Computed properties of Au4Zn4Ge (I4/mmm)

Au4Zn4Ge was modelled from Au4Ag4Sn (I4/mmm) by replacing Sn by Ge, then replacing Ag by Zn.

How was it computed?
r2SCAN: meta-GGA DFT, gave the structure
PBEsol: plane-wave DFT, relaxed for itself
MACE-MPA-0: machine-learned potential, relaxed for itself
HSE12s: hybrid DFT, relaxed for itself

Computing times, on virtual CPUs of a shared AMD EPYC server
Method | k-points | One run
r2SCAN | 9×9×9 | 86 s on 1 CPU
PBEsol | 9×9×9 | 52 s on 1 CPU
r2SCAN+SOC | 9×9×9 | 72 s on 4 CPUs
HSE06 | 9×9×9 | 45 s on 16 CPUs
HSE12s | 9×9×9 | 56 s on 16 CPUs
MACE-MPA-0 | n/a | under 1 s on 1 CPU
One run is the wall time to compute the 9-atom cell from scratch, at fixed geometry with those k-points, plus any analysis of its bands, orbitals and charges, which differs between methods.

A machine-learned potential finds that this structure, once disturbed, distorts and gains at least 5 meV per atom. HSE12s tends to make a metal's bands too wide and its moments too large, so a GGA is often nearer to measurement. HSE12s is a refit of the screened hybrid HSE06, with more exact exchange of half the range. The density of states is a broadened average over interpolated bands, and can be 20% or more from the value at the Fermi level itself.

Where are the atoms?
The crystal is tetragonal, I4/mmm (No. 139), with a = 8.571 Å, c = 3.955 Å. Its sites are Zn 8i (0, 0.341, 0); Ge 2a (0, 0, 0); Au 8h (0.331, 0.331, 0).

What is known of its stability?
At 0 K, r2SCAN finds almost no stiffness against one strain.

What does the calculation predict?
Property | r2SCAN | PBEsol | MACE-MPA-0 | HSE12s
Formation energy (eV/atom) | −0.033 | −0.081 | −0.065 | n/a
Volume per atom (Å³) | 16.14 | 15.80 | 16.70 | 16.51
Bulk modulus (GPa) | n/a | 124 | 97 | n/a
Density of states at E_F (states/eV per atom) | 0.27 | 0.28 | n/a | 0.25
Shear modulus (GPa) | n/a | 8 | 4 | n/a
Highest phonon at Γ (cm⁻¹) | n/a | 152 | 136 | n/a

It has no band gap in r2SCAN. It has none in HSE06 or HSE12s either.